Relaxed structures from a DFT study of P on N's site in InN (P63mc)

They can include metastable forms and reference structures, such as a clean host or a free molecule. Learned potentials proposed many of the starting structures, and made any amorphous part.

A periodic cell (In70N69P, charge +2), relaxed in r2SCAN:
140
Lattice="10.6423 6.1444 -5.7219 3.5474 12.2887 5.7219 12.4161 -3.0722 5.7219" pbc="T T T"
N 12.458 5.029 -3.592
N 8.81 5.004 -3.436
In 12.481 7.057 -2.939
In 7.035 4.004 -2.813
In 10.661 4.085 -2.839
In 8.543 6.977 -2.615
N 12.413 7.177 -0.772
N 10.654 10.225 -0.773
N 7.089 4.081 -0.652
N 10.668 4.118 -0.683
N 14.248 4.138 -0.728
N 17.875 4.134 -0.67
N 15.985 7.184 -0.691
N 14.196 10.239 -0.704
N 12.446 13.315 -0.691
N 8.819 7.135 -0.528
In 10.652 2.067 -0.051
In 14.272 2.094 -0.065
In 7.122 2.037 0.021
In 3.627 2.052 -0.028
In 5.325 5.118 0.026
In 12.452 5.13 -0.027
In 16.03 5.136 -0.02
In 10.639 8.185 -0.036
In 14.19 8.195 -0.022
In 17.762 8.2 0.004
In 8.901 11.282 -0.027
In 12.424 11.256 -0.021
In 15.963 11.26 0.01
In 14.213 14.348 0.006
In 8.873 5.065 0.064
In 7.053 8.216 0.063
N 21.711 4.338 0.201
In 19.589 5.174 0.154
P 22.701 4.909 1.712
N 3.558 2.03 2.14
N 10.604 2.096 2.111
N 14.268 2.112 2.095
N 1.768 5.132 2.139
N 12.413 5.136 2.138
N 15.943 5.147 2.138
N 10.647 8.191 2.133
N 21.23 8.267 2.129
N 8.886 11.248 2.138
N 10.661 14.299 2.139
N 5.376 -1.024 2.167
N 7.112 2.043 2.187
N 17.75 2.051 2.185
N 5.303 5.106 2.189
N 8.853 5.111 2.214
N 7.083 8.177 2.213
N 14.19 8.207 2.159
N 17.751 8.208 2.173
N 12.432 11.251 2.159
N 15.971 11.265 2.191
N 19.522 11.295 2.158
N 14.215 14.336 2.174
N 17.774 14.323 2.158
N 19.385 5.122 2.286
In 12.441 1.212 2.675
In 15.974 1.026 2.839
In 14.189 4.143 2.842
In 8.879 7.17 2.85
In 12.415 7.179 2.835
In 15.973 7.183 2.824
In 22.998 7.273 2.782
In 10.655 10.227 2.835
In 17.763 10.257 2.843
In 21.3 10.295 2.83
In 8.914 13.282 2.843
In 12.439 13.307 2.825
In 15.994 13.321 2.844
In 19.561 13.337 2.829
In 17.797 16.363 2.83
In 5.341 1.021 2.864
In 8.887 1.044 2.878
In 3.526 4.08 2.853
In 7.079 4.092 2.883
In 10.645 4.13 2.859
In 17.631 4.083 2.908
In 5.313 7.151 2.884
In 19.513 7.184 2.883
In 7.13 10.219 2.859
In 14.204 10.244 2.875
N 12.462 1.212 4.846
N 5.513 13.251 4.846
In 12.706 -0.862 4.916
N 8.911 1.01 5.042
N 15.972 1.024 5.01
N 7.103 4.1 5.049
N 10.661 4.122 5.022
N 14.21 4.144 5.01
N 5.333 7.167 5.05
N 8.899 7.18 5.023
N 12.428 7.178 5.005
N 15.993 7.169 4.995
N 19.548 7.171 5.038
N 7.131 10.235 5.022
N 10.662 10.238 5.005
N 3.561 10.277 5.043
N 17.799 10.257 5.038
N 21.356 10.262 4.994
N 8.925 13.298 5.011
N 12.436 13.329 4.996
N 16.014 13.349 5.038
N 19.594 13.355 4.996
N 17.725 4.091 5.069
N 14.236 10.261 5.107
N 23.164 13.405 5.051
In 10.666 2.078 5.691
In 14.237 2.107 5.693
In 8.88 5.135 5.708
In 12.43 5.14 5.717
In 15.971 5.141 5.742
In 7.118 8.187 5.707
In 10.666 8.201 5.713
In 14.214 8.154 5.654
In 17.763 8.184 5.67
In 5.364 11.263 5.691
In 8.897 11.258 5.716
In 12.4 11.297 5.655
In 16.049 11.308 5.673
In 19.597 11.305 5.657
In 23.111 11.307 5.703
In 21.351 14.37 5.742
In 24.921 14.37 5.876
N 17.764 8.128 7.833
N 19.61 11.293 7.817
N 15.971 5.131 7.909
N 12.449 5.16 7.889
N 10.699 8.22 7.884
N 14.234 8.185 7.866
N 12.437 11.299 7.866
N 16.061 11.315 7.997
In 14.227 10.257 8.133
In 17.918 10.161 8.398
In 14.202 4.107 8.587
In 12.452 7.196 8.602
In 15.995 7.168 8.6
In 10.689 10.25 8.603

A periodic cell (In36N35P, charge +3, net moment 1 μB), relaxed in HSE06:
72
Lattice="10.6423 0 0 5.3212 9.2165 0 0 0 11.4437" pbc="T T T"
In 7.156 2.129 0.148
In 14.285 8.203 0.157
N 9.321 1.28 0.283
P 10.189 1.811 1.679
N 3.452 2.018 2.129
N 5.269 5.079 2.134
N 8.778 5.149 2.126
N 12.357 5.055 2.12
N 7.064 8.105 2.128
N 10.611 8.178 2.147
N 7.007 2.017 2.302
N 14.112 8.081 2.298
In 1.784 0.875 2.82
In 3.502 4.07 2.83
In 10.533 4.18 2.78
In 8.847 7.159 2.837
In 5.195 0.983 2.861
In 7.04 4.114 2.869
In 5.307 7.098 2.87
In 12.308 7.067 2.857
In 8.466 0.75 3.211
N 1.749 1.007 4.986
N 5.291 1 5.011
N 3.542 4.092 4.989
N 7.069 4.118 5.016
N 10.615 4.081 4.962
N 5.329 7.13 5.018
N 8.878 7.178 4.996
N 12.377 7.156 5.01
N 8.819 0.988 5.317
In 3.542 2.058 5.669
In 6.96 2.124 5.723
In 10.682 2.075 5.665
In 5.302 5.106 5.74
In 8.833 5.141 5.668
In 12.419 5.11 5.66
In 14.186 8.026 5.727
In 7.091 8.148 5.68
In 10.631 8.188 5.742
N 3.632 2.068 7.827
N 8.83 5.16 7.821
N 12.482 5.181 7.818
N 7.107 8.141 7.831
N 7.087 2.093 7.891
N 5.337 5.125 7.903
N 10.676 8.211 7.908
N 14.227 8.157 7.892
In 8.867 1.019 7.995
N 10.706 2.088 8.059
In 1.953 0.934 8.419
In 10.656 4.303 8.407
In 5.365 1.032 8.612
In 3.561 4.103 8.555
In 7.108 4.123 8.599
In 5.351 7.16 8.604
In 8.894 7.183 8.562
In 12.445 7.199 8.612
In 10.894 2.213 10.533
N 1.945 0.99 10.595
N 10.698 4.289 10.579
N 3.575 4.11 10.723
N 8.918 7.204 10.72
N 5.469 1.069 10.783
N 7.146 4.098 10.766
N 5.345 7.208 10.77
N 12.525 7.276 10.781
In 3.627 2.071 11.404
In 5.345 5.133 11.421
In 8.9 5.163 11.41
In 12.479 5.183 11.402
In 7.139 8.204 11.411
In 10.687 8.22 11.431

A periodic cell (In36N35P, charge +2), relaxed in HSE06:
72
Lattice="10.6423 0 0 5.3212 9.2165 0 0 0 11.4437" pbc="T T T"
In 7.187 2.108 0.176
In 14.284 8.241 0.176
N 9.31 1.279 0.253
P 10.236 1.808 1.725
N 3.475 2.021 2.133
N 5.267 5.087 2.138
N 8.777 5.141 2.133
N 12.358 5.067 2.134
N 7.069 8.098 2.132
N 10.601 8.167 2.145
N 6.963 2.022 2.315
N 14.103 8.089 2.315
In 1.773 0.9 2.771
In 3.502 4.069 2.829
In 10.536 4.151 2.773
In 8.845 7.152 2.842
In 5.201 0.974 2.865
In 7.033 4.1 2.866
In 5.295 7.11 2.866
In 12.314 7.087 2.863
In 8.541 0.833 3.184
N 1.748 1.011 4.961
N 5.284 0.994 5.023
N 3.543 4.094 4.993
N 7.067 4.116 5.022
N 10.618 4.084 4.966
N 5.324 7.134 5.022
N 8.874 7.173 5.004
N 12.371 7.154 5.021
N 8.817 0.994 5.338
In 3.536 2.054 5.661
In 6.963 2.112 5.716
In 10.68 2.072 5.668
In 5.303 5.11 5.744
In 8.836 5.133 5.67
In 12.416 5.111 5.661
In 14.177 8.046 5.715
In 7.088 8.16 5.668
In 10.628 8.186 5.748
N 3.631 2.07 7.825
N 8.836 5.153 7.828
N 12.48 5.18 7.824
N 7.106 8.148 7.825
N 7.089 2.092 7.893
N 5.339 5.128 7.91
N 10.674 8.209 7.915
N 14.225 8.162 7.892
In 8.88 1.028 7.994
N 10.719 2.093 8.024
In 1.942 0.946 8.425
In 10.66 4.282 8.424
In 5.365 1.035 8.616
In 3.56 4.102 8.559
In 7.109 4.118 8.61
In 5.348 7.168 8.609
In 8.889 7.181 8.563
In 12.448 7.199 8.618
N 1.973 0.984 10.589
In 10.912 2.206 10.617
N 10.707 4.292 10.588
N 3.575 4.112 10.727
N 8.917 7.197 10.721
N 5.481 1.068 10.782
N 7.144 4.091 10.775
N 5.34 7.213 10.774
N 12.531 7.283 10.785
In 3.647 2.071 11.418
In 5.349 5.137 11.426
In 8.9 5.156 11.418
In 12.485 5.194 11.42
In 7.138 8.204 11.416
In 10.686 8.219 11.431

A periodic cell (In36N35P, charge +1, net moment 1 μB), relaxed in HSE06:
72
Lattice="10.6423 0 0 5.3212 9.2165 0 0 0 11.4437" pbc="T T T"
N 3.576 2.051 2.146
N 7.063 2.057 2.146
P 10.648 2.051 2.09
N 12.434 5.145 2.144
N 8.839 5.162 2.145
N 7.119 8.142 2.145
N 14.178 8.154 2.146
N 5.316 5.115 2.162
N 10.65 8.196 2.159
In 5.315 1.01 2.859
In 3.546 4.1 2.851
In 7.092 4.111 2.851
In 5.329 7.159 2.85
In 8.876 7.17 2.856
In 12.405 7.164 2.858
In 1.978 0.871 2.975
In 8.636 0.88 2.986
In 10.62 4.345 2.969
N 5.33 1.025 5.013
N 3.555 4.102 5.012
N 7.098 4.104 5.013
N 5.329 7.168 5.013
N 8.884 7.179 5.018
N 12.42 7.178 5.014
N 1.817 1.004 5.102
N 8.838 1.006 5.1
N 10.646 4.145 5.1
In 3.585 2.073 5.739
In 7.071 2.079 5.742
In 10.654 2.058 5.684
In 5.326 5.125 5.718
In 8.844 5.147 5.739
In 12.453 5.143 5.737
In 7.103 8.158 5.741
In 10.651 8.199 5.727
In 14.202 8.157 5.742
N 10.643 2.048 7.863
N 3.572 2.062 7.885
N 7.074 2.063 7.888
N 5.321 5.12 7.886
N 8.844 5.134 7.885
N 12.441 5.133 7.884
N 7.095 8.164 7.887
N 10.645 8.194 7.889
N 14.193 8.166 7.888
In 1.8 1.008 8.487
In 8.846 1.01 8.492
In 10.641 4.128 8.485
In 5.322 1.02 8.588
In 3.553 4.1 8.588
In 7.088 4.103 8.59
In 5.323 7.159 8.59
In 8.874 7.171 8.588
In 12.413 7.17 8.587
N 1.825 1.003 10.646
N 10.649 4.155 10.643
N 8.838 1.007 10.654
N 8.881 7.177 10.749
N 5.331 1.027 10.754
N 3.553 4.101 10.758
N 7.103 4.103 10.758
N 5.33 7.174 10.758
N 12.423 7.177 10.752
In 10.657 2.061 11.069
In 3.548 2.048 11.406
In 7.109 2.051 11.406
In 5.328 5.126 11.439
In 8.885 5.127 11.415
In 12.413 5.124 11.409
In 7.106 8.205 11.416
In 10.65 8.197 11.429
In 14.197 8.205 11.409

A periodic cell (In36N35P), relaxed in HSE06:
72
Lattice="10.6423 0 0 5.3212 9.2165 0 0 0 11.4437" pbc="T T T"
In 5.328 5.126 0.005
N 3.596 2.05 2.149
P 10.642 2.043 2.113
N 8.845 5.158 2.149
N 12.443 5.159 2.15
N 7.117 8.15 2.149
N 7.046 2.05 2.15
N 5.323 5.121 2.168
N 14.168 8.147 2.151
N 10.643 8.191 2.164
In 3.546 4.095 2.841
In 7.098 4.094 2.843
In 5.322 7.172 2.843
In 5.32 1.018 2.852
In 8.872 7.169 2.851
In 12.411 7.168 2.853
In 1.976 0.907 2.954
In 8.666 0.906 2.953
In 10.643 4.325 2.951
N 5.328 1.023 5.019
N 3.557 4.103 5.012
N 7.099 4.103 5.013
N 5.328 7.17 5.013
N 8.88 7.176 5.019
N 12.418 7.176 5.021
N 1.82 1.007 5.101
N 8.837 1.006 5.1
N 10.65 4.145 5.099
In 3.583 2.07 5.733
In 7.074 2.07 5.733
In 10.649 2.053 5.664
In 5.328 5.126 5.71
In 8.848 5.142 5.731
In 12.452 5.142 5.732
In 7.102 8.165 5.733
In 10.649 8.198 5.721
In 14.197 8.165 5.734
N 10.642 2.047 7.853
N 3.571 2.063 7.885
N 7.072 2.063 7.884
N 5.322 5.12 7.883
N 8.844 5.132 7.882
N 12.441 5.132 7.884
N 7.094 8.164 7.884
N 10.643 8.192 7.889
N 14.191 8.165 7.886
In 1.795 1.011 8.489
In 8.846 1.012 8.492
In 10.642 4.122 8.488
In 5.321 1.021 8.59
In 3.555 4.1 8.591
In 7.088 4.1 8.591
In 5.321 7.16 8.591
In 8.871 7.169 8.59
In 12.413 7.169 8.591
N 1.822 1.006 10.643
N 8.835 1.006 10.646
N 10.649 4.15 10.642
N 8.877 7.175 10.75
N 5.328 1.026 10.751
N 3.553 4.101 10.758
N 7.102 4.101 10.757
N 5.327 7.175 10.758
N 12.421 7.175 10.751
In 10.65 2.056 11.11
In 3.546 2.045 11.424
In 7.11 2.046 11.425
In 8.887 5.122 11.423
In 12.412 5.123 11.424
In 7.104 8.211 11.424
In 10.648 8.197 11.437
In 14.194 8.21 11.426

A periodic cell (In36N35P, charge +4, net moment 2 μB), relaxed in HSE06:
72
Lattice="10.6423 0 0 5.3212 9.2165 0 0 0 11.4437" pbc="T T T"
In 3.509 2.048 0.001
In 12.397 5.088 0.001
In 8.397 0.749 1.831
N 6.867 2.121 1.965
N 14.139 7.955 1.965
N 5.306 5.109 2.143
N 10.643 8.191 2.139
N 3.449 2.034 2.179
N 12.355 5.039 2.177
N 8.853 5.097 2.16
N 7.069 8.188 2.16
In 5.248 1.009 2.844
In 3.54 4.092 2.848
In 7.071 4.096 2.831
In 5.31 7.147 2.829
In 12.367 7.109 2.843
In 8.864 7.164 2.822
In 1.916 0.88 3.035
In 10.59 4.289 3.036
P 9.884 1.608 3.607
N 5.416 1.049 4.995
N 9.164 1.197 5.017
N 3.596 4.124 4.997
N 7.153 4.122 4.988
N 5.373 7.205 4.987
N 8.915 7.196 4.977
N 12.486 7.238 4.994
N 1.865 1.056 5.17
N 10.716 4.161 5.171
In 3.675 2.11 5.732
In 7.116 2.127 5.701
In 5.359 5.143 5.674
In 8.88 5.183 5.739
In 12.534 5.201 5.734
In 7.153 8.172 5.737
In 10.679 8.214 5.689
In 14.268 8.172 5.698
In 10.932 2.217 6.065
N 5.319 5.117 7.827
N 10.645 8.192 7.84
N 3.572 2.078 7.873
N 7.118 2.059 7.863
N 12.457 5.126 7.875
N 8.873 5.155 7.876
N 7.128 8.176 7.875
N 14.212 8.206 7.859
N 10.67 2.064 8.181
In 5.315 1.008 8.513
In 7.098 4.147 8.513
In 5.367 7.145 8.512
In 12.401 7.171 8.513
In 1.903 0.959 8.577
In 8.813 0.99 8.552
In 3.571 4.108 8.595
In 10.652 4.24 8.578
In 8.893 7.181 8.594
N 1.778 0.988 10.75
N 5.234 1.001 10.672
N 7.091 4.178 10.666
N 5.388 7.125 10.665
N 12.352 7.104 10.671
N 3.534 4.088 10.765
N 10.614 4.119 10.752
N 8.87 7.169 10.756
N 8.781 0.974 10.945
In 10.632 2.043 10.874
In 6.888 2.178 11.209
In 14.197 7.948 11.209
In 5.311 5.115 11.424
In 8.853 5.135 11.433
In 7.098 8.172 11.432
In 10.639 8.192 11.405

A periodic cell (In36N35P, charge +3, net moment 1 μB), relaxed in DD-RSH-CAM:
72
Lattice="10.6423 0 0 5.3212 9.2165 0 0 0 11.4437" pbc="T T T"
In 7.154 2.13 0.148
In 14.283 8.2 0.16
N 9.316 1.276 0.277
P 10.178 1.811 1.667
N 3.452 2.019 2.129
N 5.271 5.079 2.135
N 8.779 5.15 2.126
N 12.36 5.055 2.119
N 7.064 8.106 2.128
N 10.611 8.178 2.147
N 7.01 2.017 2.304
N 14.112 8.077 2.3
In 1.788 0.874 2.825
In 3.504 4.071 2.83
In 10.536 4.186 2.781
In 8.847 7.16 2.836
In 5.196 0.984 2.86
In 7.042 4.114 2.869
In 5.307 7.099 2.87
In 12.309 7.066 2.855
In 8.467 0.745 3.217
N 1.751 1.006 4.99
N 5.293 1 5.01
N 3.543 4.092 4.989
N 7.069 4.119 5.017
N 10.616 4.083 4.964
N 5.33 7.129 5.019
N 8.879 7.178 4.996
N 12.377 7.157 5.008
N 8.819 0.987 5.327
In 3.545 2.059 5.669
In 6.96 2.125 5.723
In 10.683 2.076 5.666
In 5.303 5.106 5.74
In 8.833 5.142 5.668
In 12.42 5.111 5.659
In 14.187 8.024 5.728
In 7.092 8.148 5.681
In 10.632 8.189 5.742
N 3.633 2.068 7.828
N 8.828 5.161 7.821
N 12.483 5.182 7.817
N 7.107 8.14 7.832
N 7.085 2.094 7.891
N 5.337 5.125 7.904
N 10.676 8.21 7.908
N 14.227 8.154 7.892
In 8.866 1.018 7.989
N 10.706 2.088 8.06
In 1.952 0.935 8.418
In 10.656 4.304 8.404
In 5.366 1.032 8.612
In 3.561 4.103 8.554
In 7.109 4.123 8.6
In 5.351 7.161 8.605
In 8.894 7.184 8.562
In 12.445 7.199 8.612
In 10.89 2.213 10.527
N 1.943 0.99 10.592
N 10.697 4.291 10.573
N 3.575 4.11 10.723
N 8.917 7.204 10.721
N 5.467 1.068 10.783
N 7.146 4.098 10.767
N 5.344 7.208 10.771
N 12.523 7.274 10.782
In 3.624 2.071 11.402
In 5.344 5.133 11.421
In 8.9 5.163 11.409
In 12.478 5.181 11.4
In 7.138 8.205 11.41
In 10.686 8.22 11.431

A periodic cell (In36N35P, charge +2), relaxed in DD-RSH-CAM:
72
Lattice="10.6423 0 0 5.3212 9.2165 0 0 0 11.4437" pbc="T T T"
N 9.306 1.276 0.246
In 7.184 2.11 0.178
In 14.285 8.237 0.178
P 10.231 1.806 1.713
N 3.477 2.022 2.133
N 5.268 5.087 2.139
N 8.778 5.143 2.134
N 12.36 5.069 2.134
N 7.07 8.098 2.132
N 10.602 8.168 2.145
N 6.961 2.023 2.317
N 14.104 8.087 2.316
In 1.78 0.898 2.773
In 3.503 4.07 2.829
In 10.538 4.157 2.776
In 8.845 7.153 2.841
In 5.202 0.974 2.865
In 7.033 4.102 2.867
In 5.296 7.11 2.867
In 12.315 7.087 2.863
In 8.533 0.829 3.188
N 1.749 1.011 4.963
N 5.285 0.994 5.023
N 3.544 4.094 4.994
N 7.067 4.117 5.023
N 10.619 4.086 4.969
N 5.325 7.133 5.022
N 8.875 7.173 5.004
N 12.371 7.155 5.021
N 8.816 0.993 5.344
In 3.537 2.055 5.661
In 6.963 2.112 5.716
In 10.68 2.072 5.668
In 5.304 5.11 5.744
In 8.836 5.134 5.67
In 12.417 5.112 5.661
In 14.178 8.046 5.715
In 7.088 8.16 5.668
In 10.628 8.186 5.748
N 3.632 2.069 7.825
N 8.835 5.153 7.828
N 12.481 5.18 7.825
N 7.106 8.147 7.825
N 7.087 2.093 7.893
N 5.339 5.128 7.911
N 10.674 8.209 7.916
N 14.225 8.16 7.891
In 8.879 1.028 7.991
N 10.719 2.093 8.025
In 1.942 0.946 8.424
In 10.66 4.282 8.422
In 5.366 1.035 8.616
In 3.56 4.101 8.559
In 7.11 4.117 8.61
In 5.348 7.169 8.608
In 8.889 7.181 8.563
In 12.448 7.199 8.618
N 1.973 0.983 10.586
In 10.91 2.205 10.612
N 10.707 4.293 10.585
N 3.575 4.112 10.727
N 8.917 7.198 10.721
N 5.48 1.068 10.783
N 7.144 4.092 10.775
N 5.34 7.213 10.774
N 12.53 7.282 10.786
In 3.645 2.071 11.418
In 5.348 5.136 11.427
In 8.9 5.156 11.417
In 12.484 5.193 11.419
In 7.138 8.204 11.416
In 10.687 8.219 11.432

A periodic cell (In36N35P, charge +1, net moment 1 μB), relaxed in DD-RSH-CAM:
72
Lattice="10.6423 0 0 5.3212 9.2165 0 0 0 11.4437" pbc="T T T"
N 3.567 2.051 2.147
N 7.072 2.056 2.146
P 10.65 2.056 2.089
N 12.429 5.142 2.147
N 8.84 5.16 2.147
N 7.118 8.142 2.147
N 14.181 8.156 2.148
N 5.315 5.113 2.164
N 10.65 8.197 2.162
In 5.315 1.011 2.858
In 3.542 4.103 2.852
In 7.094 4.113 2.852
In 5.329 7.159 2.85
In 8.876 7.168 2.854
In 12.409 7.162 2.854
In 1.967 0.868 2.978
In 8.644 0.877 2.99
In 10.619 4.337 2.968
N 5.33 1.026 5.012
N 3.555 4.102 5.013
N 7.098 4.104 5.013
N 5.329 7.167 5.014
N 8.883 7.179 5.018
N 12.421 7.179 5.014
N 1.816 1.003 5.104
N 8.839 1.006 5.102
N 10.646 4.145 5.101
In 3.584 2.074 5.738
In 7.071 2.079 5.743
In 10.653 2.059 5.683
In 5.326 5.124 5.718
In 8.843 5.146 5.74
In 12.452 5.144 5.736
In 7.102 8.156 5.744
In 10.651 8.198 5.726
In 14.202 8.156 5.744
N 10.644 2.049 7.867
N 3.574 2.063 7.885
N 7.072 2.064 7.888
N 5.321 5.119 7.886
N 8.841 5.136 7.885
N 12.443 5.135 7.883
N 7.095 8.16 7.889
N 10.645 8.194 7.889
N 14.193 8.163 7.89
In 1.804 1.005 8.482
In 8.843 1.008 8.486
In 10.641 4.135 8.479
In 5.322 1.019 8.589
In 3.554 4.101 8.588
In 7.087 4.104 8.59
In 5.323 7.158 8.592
In 8.875 7.171 8.59
In 12.413 7.171 8.589
N 1.824 1.004 10.64
N 8.841 1.009 10.648
N 10.649 4.156 10.635
N 5.331 1.03 10.757
N 3.552 4.101 10.759
N 7.104 4.103 10.759
N 5.33 7.175 10.761
N 8.88 7.177 10.752
N 12.425 7.177 10.754
In 10.658 2.063 11.061
In 3.545 2.047 11.402
In 7.114 2.05 11.401
In 5.327 5.126 11.44
In 8.887 5.125 11.416
In 12.411 5.123 11.41
In 7.105 8.208 11.417
In 10.651 8.197 11.429
In 14.199 8.209 11.41

A periodic cell (In36N35P), relaxed in DD-RSH-CAM:
72
Lattice="10.6423 0 0 5.3212 9.2165 0 0 0 11.4437" pbc="T T T"
In 5.329 5.127 0.006
P 10.641 2.042 2.117
N 3.595 2.049 2.151
N 7.046 2.049 2.151
N 5.323 5.121 2.17
N 8.846 5.157 2.151
N 12.441 5.158 2.15
N 14.167 8.148 2.151
N 7.117 8.152 2.151
N 10.642 8.191 2.165
In 3.546 4.094 2.841
In 7.099 4.094 2.842
In 5.322 7.173 2.843
In 8.87 7.168 2.85
In 5.32 1.019 2.851
In 12.412 7.168 2.851
In 1.972 0.911 2.954
In 8.669 0.908 2.953
In 10.644 4.319 2.95
N 5.328 1.023 5.02
N 3.558 4.103 5.012
N 7.099 4.103 5.013
N 5.328 7.17 5.014
N 8.881 7.176 5.02
N 12.418 7.176 5.02
N 1.821 1.006 5.103
N 8.836 1.006 5.101
N 10.65 4.146 5.099
In 3.584 2.071 5.733
In 7.074 2.07 5.733
In 10.649 2.053 5.662
In 5.328 5.126 5.71
In 8.847 5.142 5.731
In 12.452 5.142 5.732
In 7.102 8.165 5.734
In 10.649 8.198 5.721
In 14.197 8.165 5.734
N 10.642 2.047 7.854
N 3.572 2.063 7.885
N 7.07 2.063 7.884
N 5.321 5.12 7.883
N 8.842 5.133 7.883
N 12.442 5.132 7.884
N 7.094 8.162 7.885
N 10.642 8.192 7.889
N 14.191 8.162 7.886
In 1.798 1.01 8.486
In 8.844 1.01 8.487
In 10.642 4.124 8.484
In 5.321 1.02 8.591
In 3.555 4.1 8.591
In 7.088 4.1 8.591
In 5.321 7.16 8.592
In 8.872 7.17 8.591
In 12.412 7.169 8.591
N 1.822 1.006 10.639
N 8.836 1.007 10.641
N 10.65 4.151 10.637
N 5.329 1.027 10.752
N 3.554 4.101 10.759
N 7.103 4.1 10.758
N 5.328 7.176 10.759
N 8.876 7.175 10.752
N 12.422 7.175 10.752
In 10.65 2.057 11.107
In 3.545 2.045 11.424
In 7.112 2.045 11.425
In 8.888 5.121 11.424
In 12.411 5.122 11.424
In 7.103 8.213 11.425
In 10.649 8.197 11.437
In 14.195 8.212 11.425

A periodic cell (In36N35P, charge +4, net moment 2 μB), relaxed in DD-RSH-CAM:
72
Lattice="10.6423 0 0 5.3212 9.2165 0 0 0 11.4437" pbc="T T T"
In 3.509 2.047 0.001
In 12.397 5.089 0
In 8.4 0.75 1.826
N 6.866 2.123 1.96
N 14.14 7.952 1.96
N 5.306 5.109 2.144
N 10.646 8.192 2.138
N 3.451 2.034 2.179
N 12.356 5.04 2.177
N 8.853 5.098 2.16
N 7.071 8.186 2.159
In 5.251 1.01 2.843
In 3.541 4.092 2.846
In 7.073 4.097 2.83
In 5.312 7.148 2.828
In 12.37 7.11 2.842
In 8.866 7.165 2.82
In 1.916 0.88 3.035
In 10.59 4.289 3.036
P 9.875 1.604 3.624
N 5.416 1.049 4.995
N 9.161 1.196 5.033
N 3.595 4.124 4.996
N 7.152 4.123 4.989
N 5.373 7.204 4.987
N 8.916 7.197 4.977
N 12.486 7.238 4.995
N 1.863 1.055 5.174
N 10.715 4.161 5.175
In 3.674 2.11 5.73
In 7.116 2.128 5.702
In 5.358 5.142 5.672
In 8.879 5.184 5.738
In 12.533 5.2 5.732
In 7.153 8.171 5.737
In 10.679 8.215 5.688
In 14.269 8.172 5.699
In 10.931 2.217 6.072
N 5.317 5.116 7.826
N 10.645 8.192 7.839
N 3.571 2.078 7.872
N 7.115 2.06 7.865
N 12.457 5.125 7.873
N 8.871 5.156 7.876
N 7.128 8.175 7.875
N 14.212 8.203 7.86
N 10.67 2.064 8.191
In 5.314 1.008 8.512
In 7.098 4.148 8.513
In 5.367 7.144 8.512
In 12.4 7.17 8.511
In 1.903 0.958 8.577
In 8.812 0.99 8.551
In 3.571 4.108 8.594
In 10.652 4.241 8.578
In 8.893 7.182 8.594
N 1.78 0.987 10.748
N 5.233 1.002 10.67
N 7.091 4.179 10.665
N 5.389 7.124 10.664
N 12.352 7.104 10.67
N 3.534 4.088 10.765
N 10.615 4.122 10.751
N 8.871 7.17 10.756
N 8.781 0.973 10.943
In 10.633 2.043 10.868
In 6.89 2.179 11.206
In 14.198 7.949 11.206
In 5.311 5.115 11.424
In 8.853 5.135 11.433
In 7.099 8.172 11.431
In 10.64 8.192 11.404
